Relaxed structures: Zr2TiZn3

Films of Zr2TiZn3 with (101) faces were cut to different thicknesses. Each has the bulk's composition, and bare surfaces. Indices refer to the conventional cell of the ordered crystal (P4/mmm). On the cubic axes of the simpler crystal in which Ti and Zr aren't told apart, (101) is of the type {310}. The in-plane lattice was held at the bulk's, and all atoms relaxed.

Zr2TiZn3 (P4/mmm), relaxed in r2SCAN+SOC:
{"group": "P4/mmm", "cell": {"a": 3.245, "c": 9.847}, "sites": [["Ti", "1a", 0, 0, 0], ["Zn", "1d", 0.5, 0.5, 0.5], ["Zn", "2h", 0.5, 0.5, 0.1466], ["Zr", "2g", 0, 0, 0.326]]}

The (101) surface of Zr2TiZn3 (P4/mmm), 6.1 Å film, relaxed in r2SCAN:
12
Lattice="10.3666 0 0 0 3.2453 0 0 0 18.2074" pbc="T T F"
Zn 1.216 1.623 6.543
Zr 6.356 0 6.757
Zn 4.04 1.623 7.261
Ti 9.558 0 7.508
Zr 2.097 0 8.628
Zn 7.61 1.623 8.63
Zr 5.255 0 9.579
Zn 10.109 1.623 9.578
Ti 8.161 0 10.699
Zn 3.313 1.623 10.947
Zr 0.996 0 11.45
Zn 6.136 1.623 11.664

The (101) surface of Zr2TiZn3 (P4/mmm), 6.1 Å film, relaxed in PBEsol:
12
Lattice="10.29 0 0 0 3.2152 0 0 0 18.2074" pbc="T T F"
Zn 1.222 1.608 6.555
Zr 6.352 0 6.789
Zn 4.018 1.608 7.292
Ti 9.476 0 7.498
Zr 2.071 0 8.643
Zn 7.566 1.608 8.659
Zn 10.023 1.608 9.548
Zr 5.227 0 9.564
Ti 8.112 0 10.709
Zn 3.281 1.608 10.915
Zr 0.946 0 11.418
Zn 6.076 1.608 11.652

The (101) surface of Zr2TiZn3 (P4/mmm), 6.1 Å film, relaxed in r2SCAN+SOC:
12
Lattice="10.3682 0 0 0 3.2449 0 0 0 18.2074" pbc="T T F"
Zn 1.215 1.622 6.541
Zr 6.359 0 6.756
Zn 4.042 1.622 7.263
Ti 9.559 0 7.508
Zr 2.097 0 8.627
Zn 7.612 1.622 8.629
Zr 5.257 0 9.581
Zn 10.11 1.622 9.578
Ti 8.163 0 10.699
Zn 3.312 1.622 10.944
Zr 0.994 0 11.451
Zn 6.139 1.622 11.666

The (101) surface of Zr2TiZn3 (P4/mmm), 9.2 Å film, relaxed in r2SCAN:
18
Lattice="10.3666 0 0 0 3.2453 0 0 0 21.2585" pbc="T T F"
Zn 0.959 1.623 6.493
Zr 6.397 0 6.732
Zn 4.061 1.623 7.155
Ti 9.496 0 7.749
Zr 2.093 0 8.477
Zn 7.494 1.623 8.687
Zr 5.201 0 9.483
Zn 10.356 1.623 9.721
Ti 8.357 0 10.629
Zn 3.174 1.623 10.629
Zn 6.359 1.623 11.537
Zr 1.147 0 11.776
Zn 9.22 1.623 12.571
Zr 4.254 0 12.782
Ti 7.218 0 13.51
Zn 2.286 1.623 14.103
Zr 10.317 0 14.526
Zn 5.388 1.623 14.765

The (101) surface of Zr2TiZn3 (P4/mmm), 9.2 Å film, relaxed in PBEsol:
18
Lattice="10.29 0 0 0 3.2152 0 0 0 21.2585" pbc="T T F"
Zn 0.971 1.608 6.518
Zr 6.404 0 6.781
Zn 4.026 1.608 7.192
Ti 9.43 0 7.771
Zr 2.066 0 8.508
Zn 7.445 1.608 8.729
Zr 5.16 0 9.471
Zn 10.282 1.608 9.747
Ti 8.295 0 10.629
Zn 3.15 1.608 10.629
Zn 6.308 1.608 11.511
Zr 1.141 0 11.787
Zn 9.146 1.608 12.529
Zr 4.235 0 12.751
Ti 7.161 0 13.487
Zn 2.274 1.608 14.067
Zr 10.187 0 14.477
Zn 5.33 1.608 14.741

The (101) surface of Zr2TiZn3 (P4/mmm), 9.2 Å film, relaxed in r2SCAN+SOC:
18
Lattice="10.3682 0 0 0 3.2449 0 0 0 21.2585" pbc="T T F"
Zn 0.963 1.622 6.492
Zr 6.399 0 6.731
Zn 4.063 1.622 7.161
Ti 9.497 0 7.745
Zr 2.093 0 8.477
Zn 7.497 1.622 8.687
Zr 5.204 0 9.484
Zn 10.355 1.622 9.719
Ti 8.358 0 10.629
Zn 3.174 1.622 10.629
Zn 6.362 1.622 11.539
Zr 1.145 0 11.774
Zn 9.22 1.622 12.572
Zr 4.256 0 12.781
Ti 7.22 0 13.514
Zn 2.285 1.622 14.098
Zr 10.318 0 14.527
Zn 5.385 1.622 14.766

The (101) surface of Zr2TiZn3 (P4/mmm), 12.2 Å film, relaxed in r2SCAN:
24
Lattice="10.3666 0 0 0 3.2453 0 0 0 24.3096" pbc="T T F"
Zn 0.709 1.623 6.336
Zr 6.624 0 6.772
Zn 4.267 1.623 7.136
Ti 9.48 0 7.796
Zr 2.127 0 8.199
Zn 7.513 1.623 8.87
Zr 5.204 0 9.481
Zn 0.164 1.623 9.658
Zn 2.996 1.623 10.419
Ti 8.527 0 10.739
Zn 6.492 1.623 11.491
Zr 1.093 0 11.796
Zr 4.25 0 12.513
Zn 9.217 1.623 12.818
Ti 7.183 0 13.57
Zn 2.347 1.623 13.891
Zn 5.179 1.623 14.651
Zr 0.139 0 14.829
Zn 8.196 1.623 15.439
Zr 3.216 0 16.111
Ti 6.229 0 16.513
Zn 1.076 1.623 17.173
Zr 9.086 0 17.538
Zn 4.634 1.623 17.974

The (101) surface of Zr2TiZn3 (P4/mmm), 12.2 Å film, relaxed in PBEsol:
24
Lattice="10.29 0 0 0 3.2152 0 0 0 24.3096" pbc="T T F"
Zn 0.725 1.608 6.354
Zr 6.628 0 6.851
Zn 4.216 1.608 7.177
Ti 9.407 0 7.812
Zr 2.082 0 8.234
Zn 7.475 1.608 8.936
Zr 5.162 0 9.484
Zn 0.153 1.608 9.683
Zn 2.969 1.608 10.425
Ti 8.482 0 10.777
Zn 6.436 1.608 11.47
Zr 1.087 0 11.811
Zr 4.216 0 12.499
Zn 9.158 1.608 12.84
Ti 7.111 0 13.532
Zn 2.335 1.608 13.885
Zn 5.15 1.608 14.627
Zr 0.142 0 14.826
Zn 8.118 1.608 15.374
Zr 3.222 0 16.076
Ti 6.186 0 16.498
Zn 1.087 1.608 17.132
Zr 8.965 0 17.458
Zn 4.579 1.608 17.956

The (101) surface of Zr2TiZn3 (P4/mmm), 12.2 Å film, relaxed in r2SCAN+SOC:
24
Lattice="10.3682 0 0 0 3.2449 0 0 0 24.3096" pbc="T T F"
Zn 0.721 1.622 6.339
Zr 6.619 0 6.77
Zn 4.262 1.622 7.14
Ti 9.479 0 7.788
Zr 2.123 0 8.207
Zn 7.515 1.622 8.867
Zr 5.206 0 9.481
Zn 0.154 1.622 9.654
Zn 3.003 1.622 10.425
Ti 8.524 0 10.739
Zn 6.491 1.622 11.493
Zr 1.091 0 11.79
Zr 4.252 0 12.519
Zn 9.221 1.622 12.817
Ti 7.188 0 13.57
Zn 2.341 1.622 13.884
Zn 5.19 1.622 14.655
Zr 0.138 0 14.829
Zn 8.197 1.622 15.442
Zr 3.22 0 16.102
Ti 6.233 0 16.521
Zn 1.082 1.622 17.17
Zr 9.093 0 17.54
Zn 4.623 1.622 17.971
